Computed properties of Au2BiSn (P-6m2)

This crystal was modelled from Au2AgSn (P-6m2; itself made from AuSn by substitution) by replacing Ag by Bi.

r2SCAN: meta-GGA DFT (VASP), gave the structure
PBEsol: plane-wave DFT (VASP), relaxed for itself
MACE-MPA-0: machine-learned potential, relaxed for itself

Computing times, on virtual CPUs of a shared server
Method | k-points | One run
r2SCAN (VASP) | 11×11×7 | not given
r2SCAN (GPAW) | 11×11×7 | 2.7 min on 4 CPUs
PBEsol (VASP) | 11×11×7 | not given
MS2 (GPAW) | 11×11×7 | 5.3 min on 2 CPUs
MACE-MPA-0 | n/a | under 1 s on 1 CPU
One run is the wall time to compute the 4-atom cell from scratch, at fixed geometry with those k-points, plus any analysis of its bands, orbitals and charges, which differs between methods.

The thermal expansion is from quasi-harmonic theory to first order, for the perfect crystal. Against 85 measured crystals, PBEsol's mean coefficient was typically 8% off in insulators and 12% in metals, mostly too low, and one time in ten a quarter off or more. The phonons were computed in supercells, with k-meshes of their own and a smearing of 0.3 eV. Against 17 measured crystals, PBEsol was typically 15% off along one axis, and one time in ten a third off or more. The c axis is each cell's own axis of highest symmetry.

data_Au2BiSn
_symmetry_space_group_name_H-M 'P-6m2'
_symmetry_Int_Tables_number 187
_cell_length_a 4.487
_cell_length_b 4.487
_cell_length_c 5.629
_cell_angle_alpha 90
_cell_angle_beta 90
_cell_angle_gamma 120
loop_
_atom_site_label
_atom_site_fract_x
_atom_site_fract_y
_atom_site_fract_z
Bi1 0.6667 0.3333 0.5
Sn1 0.3333 0.6667 0
Au1 0 0 0.2445

At 0 K, PBEsol finds no imaginary vibration at the zone centre.

Method | Formation energy (eV/atom) | Volume per atom (Å³) | Mean linear thermal expansion coefficient at 300 K (10⁻⁶/K) | Thermal expansion coefficient across the c axis at 300 K (10⁻⁶/K)
r2SCAN | −0.061 | 24.54 | n/a | n/a
PBEsol | −0.123 | 23.94 | 13.9 | 15.6
MACE-MPA-0 | −0.125 | 25.19 | n/a | n/a

It has no band gap in r2SCAN.